Relaxed structures: PdAg

In PdAg, every Ag atom was replaced by Zn or Cd. Each began in the structure of PdAg, and the atoms and the lattice relaxed within its symmetry.

PdAg (Pmma), relaxed in PBEsol (our DFT code):
{"group": "Pmma", "cell": {"a": 4.607, "b": 2.785, "c": 4.848}, "sites": [["Ag", "2f", 0.25, 0.5, 0.3335], ["Pd", "2e", 0.25, 0, 0.8371]]}

PdAg (Pmma), relaxed in vdW-DF3-opt1 (Quantum ESPRESSO):
{"group": "Pmma", "cell": {"a": 4.632, "b": 2.803, "c": 4.87}, "sites": [["Ag", "2f", 0.25, 0.5, 0.333], ["Pd", "2e", 0.25, 0, 0.8363]]}

PdAg (Pmma), relaxed in vdW-DF-C09 (SIESTA):
{"group": "Pmma", "cell": {"a": 4.614, "b": 2.79, "c": 4.868}, "sites": [["Ag", "2f", 0.25, 0.5, 0.3337], ["Pd", "2e", 0.25, 0, 0.8378]]}

PdZn (P4/mmm), unstable to distortion according to a learned potential, relaxed in PBEsol (our DFT code):
{"group": "P4/mmm", "cell": {"a": 3.082, "c": 2.887}, "sites": [["Pd", "1a", 0, 0, 0], ["Zn", "1d", 0.5, 0.5, 0.5]]}

PdZn (P4/mmm), unstable to distortion according to a learned potential, relaxed in vdW-DF3-opt1 (Quantum ESPRESSO):
{"group": "P4/mmm", "cell": {"a": 3.093, "c": 2.891}, "sites": [["Pd", "1a", 0, 0, 0], ["Zn", "1d", 0.5, 0.5, 0.5]]}

PdZn (P4/mmm), unstable to distortion according to a learned potential, relaxed in vdW-DF-C09 (SIESTA):
{"group": "P4/mmm", "cell": {"a": 3.073, "c": 2.896}, "sites": [["Pd", "1a", 0, 0, 0], ["Zn", "1d", 0.5, 0.5, 0.5]]}

PdCd (Pmma), unstable to distortion according to a learned potential, relaxed in PBEsol (our DFT code):
{"group": "Pmma", "cell": {"a": 4.676, "b": 3.013, "c": 4.69}, "sites": [["Cd", "2f", 0.25, 0.5, 0.2664], ["Pd", "2e", 0.25, 0, 0.769]]}

PdCd (Pmma), unstable to distortion according to a learned potential, relaxed in vdW-DF3-opt1 (Quantum ESPRESSO):
{"group": "Pmma", "cell": {"a": 4.698, "b": 3.024, "c": 4.706}, "sites": [["Cd", "2f", 0.25, 0.5, 0.2624], ["Pd", "2e", 0.25, 0, 0.7645]]}

PdCd (Pmma), held on the lattice of PdAg, relaxed in PBEsol (our DFT code):
{"group": "Pmma", "cell": {"a": 4.607, "b": 2.785, "c": 4.848}, "sites": [["Cd", "2f", 0.25, 0.5, 0.3037], ["Pd", "2e", 0.25, 0, 0.8102]]}

PdCd (Pmma), held on the lattice of PdAg, relaxed in vdW-DF3-opt1 (Quantum ESPRESSO):
{"group": "Pmma", "cell": {"a": 4.632, "b": 2.803, "c": 4.87}, "sites": [["Cd", "2f", 0.25, 0.5, 0.3021], ["Pd", "2e", 0.25, 0, 0.8085]]}

PdCd (Pmma), held on the lattice of PdAg, relaxed in vdW-DF-C09 (SIESTA):
{"group": "Pmma", "cell": {"a": 4.614, "b": 2.79, "c": 4.868}, "sites": [["Cd", "2f", 0.25, 0.5, 0.3042], ["Pd", "2e", 0.25, 0, 0.8107]]}
